Relaxed structures: WO3

Films of WO3 with (11-20) faces were cut to different thicknesses. Each has the bulk's composition, and bare surfaces. The in-plane lattice was held at the bulk's, and all atoms relaxed.

The (11-20) surface of WO3 (P6/mmm), 5.0 Å film, relaxed in PBE (Quantum ESPRESSO):
16
Lattice="3.8212 0 0 0 12.8737 0 0 0 16.7296" pbc="T T F"
O 1.911 0 5.758
W 0 0 6.311
O 0 4.04 6.744
O 0 8.833 6.744
O 0 1.408 7.337
O 0 11.466 7.337
W 0 3.218 8.365
O 1.911 3.218 8.365
W 0 9.655 8.365
O 1.911 9.655 8.365
O 0 5.029 9.393
O 0 7.845 9.393
O 0 2.396 9.986
O 0 10.477 9.986
W 0 6.437 10.418
O 1.911 6.437 10.971

The (11-20) surface of WO3 (P6/mmm), 8.7 Å film, relaxed in PBE (Quantum ESPRESSO):
28
Lattice="3.8212 0 0 0 12.8737 0 0 0 20.4591" pbc="T T F"
O 0 1.942 6.756
O 0 10.932 6.756
O 1.911 0 7.033
W 0 0 7.384
O 1.911 3.184 8.191
O 1.911 9.69 8.191
W 0 3.035 8.373
W 0 9.839 8.373
O 0 5.009 8.83
O 0 7.865 8.83
O 0 1.131 8.91
O 0 11.743 8.91
O 0 3.05 10.23
W 0 6.437 10.23
O 1.911 6.437 10.23
O 0 9.824 10.23
O 0 1.131 11.549
O 0 11.743 11.549
O 0 5.009 11.629
O 0 7.865 11.629
W 0 3.035 12.086
W 0 9.839 12.086
O 1.911 3.184 12.268
O 1.911 9.69 12.268
W 0 0 13.075
O 1.911 0 13.426
O 0 1.942 13.703
O 0 10.932 13.703

The (11-20) surface of WO3 (P6/mmm), 12.4 Å film, relaxed in PBE (Quantum ESPRESSO):
40
Lattice="3.8212 0 0 0 12.8737 0 0 0 24.1887" pbc="T T F"
O 1.911 0 6.375
O 0 3.366 6.588
O 0 9.507 6.588
W 0 0 6.947
O 0 1.26 8.088
O 0 11.613 8.088
W 0 3.439 8.327
W 0 9.435 8.327
O 1.911 3.197 8.478
O 1.911 9.677 8.478
O 0 5.181 8.778
O 0 7.692 8.778
O 1.911 6.437 10.196
O 0 2.772 10.283
W 0 6.437 10.324
O 0 10.101 10.283
O 0 5.096 11.557
O 0 7.777 11.557
W 0 3.218 12.094
O 1.911 3.218 12.094
W 0 9.655 12.094
O 1.911 9.655 12.094
O 0 1.34 12.632
O 0 11.533 12.632
W 0 0 13.864
O 0 3.664 13.905
O 0 9.209 13.905
O 1.911 0 13.993
O 0 1.255 15.411
O 0 11.618 15.411
O 1.911 3.24 15.711
O 1.911 9.634 15.711
W 0 2.998 15.861
W 0 9.876 15.861
O 0 5.177 16.1
O 0 7.697 16.1
W 0 6.437 17.242
O 0 3.07 17.601
O 0 9.803 17.601
O 1.911 6.437 17.814
